Relaxed structures: HfTiSe4

Biaxial strain was applied to HfTiSe4 in the (100) plane. Positive strain is tensile. Indices refer to the conventional cell of the ordered crystal (P2/m). On the hexagonal axes of the simpler crystal in which Ti and Hf aren't told apart, (100) is of the type {0001}. The atoms and the rest of the lattice relaxed, so that the only stress is the imposed one.

HfTiSe4 (P2/m), relaxed in LDA (VASP):
{"group": "P2/m", "cell": {"a": 5.878, "b": 3.558, "c": 6.165, "beta": 90.07}, "sites": [["Hf", "1a", 0, 0, 0], ["Se", "2m", 0.261, 0, 0.3435], ["Se", "2n", 0.2688, 0.5, 0.8236], ["Ti", "1f", 0, 0.5, 0.5]]}

HfTiSe4 (P2/m), relaxed in HSE06+D3(BJ) (our DFT code):
{"group": "P2/m", "cell": {"a": 5.883, "b": 3.6, "c": 6.236, "beta": 90.02}, "sites": [["Hf", "1a", 0, 0, 0], ["Se", "2m", 0.258, 0, 0.3443], ["Se", "2n", 0.2665, 0.5, 0.8224], ["Ti", "1f", 0, 0.5, 0.5]]}

HfTiSe4 (P2/m), relaxed in optB88-vdW (CP2K):
{"group": "P2/m", "cell": {"a": 6.2, "b": 3.677, "c": 6.366, "beta": 90.05}, "sites": [["Hf", "1a", 0, 0, 0], ["Se", "2m", 0.2482, 0, 0.3422], ["Se", "2n", 0.2551, 0.5, 0.825], ["Ti", "1f", 0, 0.5, 0.5]]}

HfTiSe4 (P2/m), -2% biaxial strain in the (100) plane, relaxed in r2SCAN+D3(BJ) (our DFT code):
{"group": "P2/m", "cell": {"a": 6.174, "b": 3.58, "c": 6.2, "beta": 90.03}, "sites": [["Hf", "1a", 0, 0, 0], ["Se", "2m", 0.25, 0, 0.3429], ["Se", "2n", 0.2575, 0.5, 0.8241], ["Ti", "1f", 0, 0.5, 0.5]]}

HfTiSe4 (P2/m), -2% biaxial strain in the (100) plane, relaxed in rVV10 (our DFT code):
{"group": "P2/m", "cell": {"a": 6.208, "b": 3.621, "c": 6.272, "beta": 90.06}, "sites": [["Hf", "1a", 0, 0, 0], ["Se", "2m", 0.2537, 0, 0.3431], ["Se", "2n", 0.2616, 0.5, 0.8242], ["Ti", "1f", 0, 0.5, 0.5]]}

HfTiSe4 (P2/m), -2% biaxial strain in the (100) plane, relaxed in LDA (VASP):
{"group": "P2/m", "cell": {"a": 5.933, "b": 3.487, "c": 6.042, "beta": 90.04}, "sites": [["Hf", "1a", 0, 0, 0], ["Se", "2m", 0.2638, 0, 0.3433], ["Se", "2n", 0.272, 0.5, 0.8235], ["Ti", "1f", 0, 0.5, 0.5]]}

HfTiSe4 (P2/m), -2% biaxial strain in the (100) plane, relaxed in HSE06+D3(BJ) (our DFT code):
{"group": "P2/m", "cell": {"a": 5.928, "b": 3.529, "c": 6.112, "beta": 90.03}, "sites": [["Hf", "1a", 0, 0, 0], ["Se", "2m", 0.2608, 0, 0.656], ["Se", "2n", 0.2696, 0.5, 0.1776], ["Ti", "1f", 0, 0.5, 0.5]]}

HfTiSe4 (P2/m), -2% biaxial strain in the (100) plane, relaxed in optB88-vdW (CP2K):
{"group": "P2/m", "cell": {"a": 6.239, "b": 3.604, "c": 6.282, "beta": 90.02}, "sites": [["Hf", "1a", 0, 0, 0], ["Se", "2m", 0.3422, 0, 0.2497], ["Se", "2n", 0.1751, 0.5, 0.7432], ["Ti", "1e", 0.5, 0.5, 0]]}

HfTiSe4 (P2/m), -1% biaxial strain in the (100) plane, relaxed in r2SCAN+D3(BJ) (our DFT code):
{"group": "P2/m", "cell": {"a": 6.143, "b": 3.617, "c": 6.264, "beta": 90.04}, "sites": [["Hf", "1a", 0, 0, 0], ["Se", "2m", 0.2489, 0, 0.343], ["Se", "2n", 0.2562, 0.5, 0.8241], ["Ti", "1f", 0, 0.5, 0.5]]}

HfTiSe4 (P2/m), -1% biaxial strain in the (100) plane, relaxed in rVV10 (our DFT code):
{"group": "P2/m", "cell": {"a": 6.166, "b": 3.658, "c": 6.336, "beta": 90.06}, "sites": [["Hf", "1a", 0, 0, 0], ["Se", "2m", 0.253, 0, 0.3431], ["Se", "2n", 0.2607, 0.5, 0.8241], ["Ti", "1f", 0, 0.5, 0.5]]}

HfTiSe4 (P2/m), -1% biaxial strain in the (100) plane, relaxed in LDA (VASP):
{"group": "P2/m", "cell": {"a": 5.906, "b": 3.522, "c": 6.103, "beta": 90.05}, "sites": [["Hf", "1a", 0, 0, 0], ["Se", "2m", 0.2624, 0, 0.3434], ["Se", "2n", 0.2704, 0.5, 0.8235], ["Ti", "1f", 0, 0.5, 0.5]]}

HfTiSe4 (P2/m), -1% biaxial strain in the (100) plane, relaxed in HSE06+D3(BJ) (our DFT code):
{"group": "P2/m", "cell": {"a": 5.906, "b": 3.565, "c": 6.174, "beta": 90.01}, "sites": [["Hf", "1a", 0, 0, 0], ["Se", "2m", 0.2594, 0, 0.6558], ["Se", "2n", 0.268, 0.5, 0.1776], ["Ti", "1f", 0, 0.5, 0.5]]}

HfTiSe4 (P2/m), -1% biaxial strain in the (100) plane, relaxed in optB88-vdW (CP2K):
{"group": "P2/m", "cell": {"a": 6.242, "b": 3.641, "c": 6.303, "beta": 90.04}, "sites": [["Hf", "1a", 0, 0, 0], ["Se", "2m", 0.2489, 0, 0.3422], ["Se", "2n", 0.2559, 0.5, 0.825], ["Ti", "1f", 0, 0.5, 0.5]]}

HfTiSe4 (P2/m), +1% biaxial strain in the (100) plane, relaxed in r2SCAN+D3(BJ) (our DFT code):
{"group": "P2/m", "cell": {"a": 6.08, "b": 3.69, "c": 6.39, "beta": 90.04}, "sites": [["Hf", "1a", 0, 0, 0], ["Se", "2m", 0.2466, 0, 0.343], ["Se", "2n", 0.2536, 0.5, 0.8241], ["Ti", "1f", 0, 0.5, 0.5]]}

HfTiSe4 (P2/m), +1% biaxial strain in the (100) plane, relaxed in rVV10 (our DFT code):
{"group": "P2/m", "cell": {"a": 6.078, "b": 3.732, "c": 6.464, "beta": 90.07}, "sites": [["Hf", "1a", 0, 0, 0], ["Se", "2m", 0.2515, 0, 0.343], ["Se", "2n", 0.2589, 0.5, 0.8241], ["Ti", "1f", 0, 0.5, 0.5]]}

HfTiSe4 (P2/m), +1% biaxial strain in the (100) plane, relaxed in LDA (VASP):
{"group": "P2/m", "cell": {"a": 5.848, "b": 3.593, "c": 6.226, "beta": 90.08}, "sites": [["Hf", "1a", 0, 0, 0], ["Se", "2m", 0.2597, 0, 0.3435], ["Se", "2n", 0.2674, 0.5, 0.8236], ["Ti", "1f", 0, 0.5, 0.5]]}

HfTiSe4 (P2/m), +1% biaxial strain in the (100) plane, relaxed in HSE06+D3(BJ) (our DFT code):
{"group": "P2/m", "cell": {"a": 5.858, "b": 3.637, "c": 6.299, "beta": 90.02}, "sites": [["Hf", "1a", 0, 0, 0], ["Se", "2m", 0.2566, 0, 0.3444], ["Se", "2n", 0.265, 0.5, 0.8224], ["Ti", "1f", 0, 0.5, 0.5]]}

HfTiSe4 (P2/m), +1% biaxial strain in the (100) plane, relaxed in optB88-vdW (CP2K):
{"group": "P2/m", "cell": {"a": 6.156, "b": 3.714, "c": 6.43, "beta": 90.05}, "sites": [["Hf", "1a", 0, 0, 0], ["Se", "2m", 0.2475, 0, 0.3422], ["Se", "2n", 0.2543, 0.5, 0.8251], ["Ti", "1f", 0, 0.5, 0.5]]}

HfTiSe4 (P2/m), +2% biaxial strain in the (100) plane, relaxed in r2SCAN+D3(BJ) (our DFT code):
{"group": "P2/m", "cell": {"a": 6.049, "b": 3.726, "c": 6.453, "beta": 90.05}, "sites": [["Hf", "1a", 0, 0, 0], ["Se", "2m", 0.2454, 0, 0.3429], ["Se", "2n", 0.2523, 0.5, 0.8242], ["Ti", "1f", 0, 0.5, 0.5]]}

HfTiSe4 (P2/m), +2% biaxial strain in the (100) plane, relaxed in rVV10 (our DFT code):
{"group": "P2/m", "cell": {"a": 6.039, "b": 3.769, "c": 6.528, "beta": 90.08}, "sites": [["Hf", "1a", 0, 0, 0], ["Se", "2m", 0.2506, 0, 0.343], ["Se", "2n", 0.2578, 0.5, 0.8242], ["Ti", "1f", 0, 0.5, 0.5]]}

HfTiSe4 (P2/m), +2% biaxial strain in the (100) plane, relaxed in LDA (VASP):
{"group": "P2/m", "cell": {"a": 5.818, "b": 3.629, "c": 6.288, "beta": 90.09}, "sites": [["Hf", "1a", 0, 0, 0], ["Se", "2m", 0.2584, 0, 0.3435], ["Se", "2n", 0.2659, 0.5, 0.8236], ["Ti", "1f", 0, 0.5, 0.5]]}

HfTiSe4 (P2/m), +2% biaxial strain in the (100) plane, relaxed in HSE06+D3(BJ) (our DFT code):
{"group": "P2/m", "cell": {"a": 5.833, "b": 3.673, "c": 6.361, "beta": 90.02}, "sites": [["Hf", "1a", 0, 0, 0], ["Se", "2m", 0.2553, 0, 0.3444], ["Se", "2n", 0.2635, 0.5, 0.8224], ["Ti", "1f", 0, 0.5, 0.5]]}

HfTiSe4 (P2/m), +2% biaxial strain in the (100) plane, relaxed in optB88-vdW (CP2K):
{"group": "P2/m", "cell": {"a": 6.114, "b": 3.751, "c": 6.494, "beta": 90.05}, "sites": [["Hf", "1a", 0, 0, 0], ["Se", "2m", 0.2467, 0, 0.3421], ["Se", "2n", 0.2535, 0.5, 0.8252], ["Ti", "1f", 0, 0.5, 0.5]]}

HfTiSe4 (P2/m), +2% biaxial strain in the (100) plane, other dimensions held, relaxed in r2SCAN+D3(BJ) (our DFT code):
{"group": "P2/m", "cell": {"a": 6.112, "b": 3.726, "c": 6.453, "beta": 90.04}, "sites": [["Hf", "1a", 0, 0, 0], ["Se", "2m", 0.2432, 0, 0.3429], ["Se", "2n", 0.2501, 0.5, 0.8242], ["Ti", "1f", 0, 0.5, 0.5]]}

HfTiSe4 (P2/m), +2% biaxial strain in the (100) plane, other dimensions held, relaxed in rVV10 (our DFT code):
{"group": "P2/m", "cell": {"a": 6.12, "b": 3.769, "c": 6.528, "beta": 90.06}, "sites": [["Hf", "1a", 0, 0, 0], ["Se", "2m", 0.2478, 0, 0.3429], ["Se", "2n", 0.255, 0.5, 0.8242], ["Ti", "1f", 0, 0.5, 0.5]]}

HfTiSe4 (P2/m), +2% biaxial strain in the (100) plane, other dimensions held, relaxed in LDA (VASP):
{"group": "P2/m", "cell": {"a": 5.878, "b": 3.629, "c": 6.288, "beta": 90.07}, "sites": [["Hf", "1a", 0, 0, 0], ["Se", "2m", 0.2562, 0, 0.3434], ["Se", "2n", 0.2636, 0.5, 0.8236], ["Ti", "1f", 0, 0.5, 0.5]]}

HfTiSe4 (P2/m), +2% biaxial strain in the (100) plane, other dimensions held, relaxed in HSE06+D3(BJ) (our DFT code):
{"group": "P2/m", "cell": {"a": 5.884, "b": 3.673, "c": 6.361, "beta": 90.02}, "sites": [["Hf", "1a", 0, 0, 0], ["Se", "2m", 0.2536, 0, 0.3443], ["Se", "2n", 0.2617, 0.5, 0.8224], ["Ti", "1f", 0, 0.5, 0.5]]}

HfTiSe4 (P2/m), +2% biaxial strain in the (100) plane, other dimensions held, relaxed in optB88-vdW (CP2K):
{"group": "P2/m", "cell": {"a": 6.199, "b": 3.751, "c": 6.494, "beta": 90.04}, "sites": [["Hf", "1a", 0, 0, 0], ["Se", "2m", 0.2439, 0, 0.342], ["Se", "2n", 0.2505, 0.5, 0.8252], ["Ti", "1f", 0, 0.5, 0.5]]}
